CuS2C2O6H6 (P-1)

CuS2C2O6H6 was built from CuS2C2O6F6 (P-1) by replacing F by H.

Method
r2SCAN+D3(BJ): meta-GGA DFT (VASP), gave the structure
HSE06+D3(BJ): hybrid DFT (VASP), at the r2SCAN+D3(BJ) geometry

Computing times, on virtual CPUs of a shared Intel Xeon server
Method | k-points | One run
r2SCAN+D3(BJ) (VASP) | 5×5×2 | not given
r2SCAN+D3(BJ) (GPAW) | 5×5×2 | 4.1 min on 8 CPUs
r2SCAN (VASP) | 5×5×2 | not given
mBEEF (VASP) | 5×5×2 | not given
PBE0 (Quantum ESPRESSO) | 3×3×1 | not given
HSE06+D3(BJ) (VASP) | 3×3×1 | not given
One run is the wall time to compute the 17-atom cell from scratch, at fixed geometry with those k-points, plus any analysis of its bands, orbitals and charges, which differs between methods.

The formation energy's elemental references include diamond-cubic C and the S8 molecule. The spins were started parallel, and another order may lie lower.

Structure
The crystal is triclinic (P-1). Its primitive cell in POSCAR format:
CuS2C2O6H6
1.0
2.2174 0.0079 4.1633
4.8655 0.159 0.0069
0.8025 9.2794 2.2479
C O H S Cu
2 6 6 2 1
Direct
0.4638 0.8139 0.3639
0.5362 0.1861 0.6361
0.1231 0.2913 0.8783
0.8769 0.7087 0.1217
0.2898 0.9564 0.1245
0.7102 0.0436 0.8755
0.4144 0.6003 0.8218
0.5856 0.3997 0.1782
0.2313 0.8135 0.4172
0.7687 0.1865 0.5828
0.3369 0.3536 0.5863
0.6631 0.6464 0.4137
0.4442 0.0462 0.3631
0.5558 0.9538 0.6369
0.4403 0.2937 0.8179
0.5597 0.7063 0.1821
0 0 0

Properties
Property | Method and value
Band gap (eV) | r2SCAN+D3(BJ) gives 1.28, HSE06+D3(BJ) gives 4.13
Formation energy (eV/atom) | r2SCAN+D3(BJ) gives −0.776
Spin moment per atom (μB) | r2SCAN+D3(BJ) gives 0.06, HSE06+D3(BJ) gives 0.06
Volume per atom (Å³) | r2SCAN+D3(BJ) gives 11.06

In r2SCAN+D3(BJ) the valence edge is mainly Cu d and O p; the conduction edge is mainly Cu d. LDA in the program Quantum ESPRESSO disagrees on the band gap, giving 0.00 eV. PBEsol+DMFT in the program w2dynamics has no result, as its Monte Carlo chains kept copper's hole in too low an orbital.